Crystal record: BaSrZnMoO6 (F-43m)

BaSrZnMoO6 was derived from Sr2ZnMoO6 (Fm-3m) by making a 1 + 1 superlattice of Sr and Ba (111) planes.

Method
Quantum ESPRESSO relaxed the cell in LDA, with GBRV 1.5 ultrasoft LDA pseudopotentials, cutoffs of 45 Ry for the orbitals and 360 Ry for the density, and Gaussian smearing of 0.02 eV. That geometry also served for the hybrid HSE06@PBE (GPAW). A copy was also relaxed with the machine-learned potential PET-OMAD-S+D3(BJ).

Computing times, on virtual CPUs of a shared server
Method | k-points | One run
LDA (Quantum ESPRESSO) | 6×6×6 | 2.1 min on 2 CPUs
HSE06@PBE (GPAW) | 3×3×3 | not given
PET-OMAD-S+D3(BJ) | n/a | under 1 s on 1 CPU
One run is the wall time to compute the 10-atom cell from scratch, at fixed geometry with those k-points, plus any analysis of its bands, orbitals and charges, which differs between methods.

The HSE06@PBE k-mesh misses a band edge, which was reached by a step of 0.25 eV along the LDA bands.

Properties
Property | Method and value
Band gap (eV) | LDA gives 2.10, HSE06@PBE gives 4.08
Formation energy (eV/atom) | LDA gives −2.714
Volume per atom (Å³) | LDA gives 12.38, PET-OMAD-S+D3(BJ) gives 12.50
Bulk modulus (GPa) | PET-OMAD-S+D3(BJ) gives 152
Harmonic-mean electron mass (m_e) | LDA gives 1.449

In LDA the gap is indirect; the valence edge is mainly O p; the conduction edge is mainly Mo d. mBJ in the program VASP has no result, as it failed a test of convergence.

Stability
At 0 K, PET-OMAD-S+D3(BJ) finds it unstable, with imaginary vibration at the zone centre (down to 95i cm⁻¹).

Structure
{"space_group": "F-43m (No. 216)", "abc_angstrom": [7.911, 7.911, 7.911], "angles": [90, 90, 90], "sites": [["O", "24f", 0, 0, 0.2405], ["Zn", "4b", 0, 0, 0.5], ["Ba", "4c", 0.25, 0.25, 0.25], ["Sr", "4d", 0.25, 0.25, 0.75], ["Mo", "4a", 0, 0, 0]]}

Zn has 6 O at 2.05 Å; Mo has 6 O at 1.90 Å.